Relaxed structures: TiTaCo2

In TiTaCo2, every Ti atom was replaced by Cu or Nb. Each began in the structure of TiTaCo2, and the atoms and the lattice relaxed within its symmetry.

CuTaCo2 (P4/mmm), spin-polarized, relaxed in PBE (VASP):
{"group": "P4/mmm", "cell": {"a": 3.064, "c": 5.415}, "sites": [["Co", "2h", 0.5, 0.5, 0.2426], ["Cu", "1a", 0, 0, 0], ["Ta", "1b", 0, 0, 0.5]]}

CuTaCo2 (P4/mmm), held on the lattice of TiTaCo2, spin-polarized, relaxed in PBE (VASP):
{"group": "P4/mmm", "cell": {"a": 2.859, "c": 6.615}, "sites": [["Co", "2h", 0.5, 0.5, 0.2479], ["Cu", "1a", 0, 0, 0], ["Ta", "1b", 0, 0, 0.5]]}
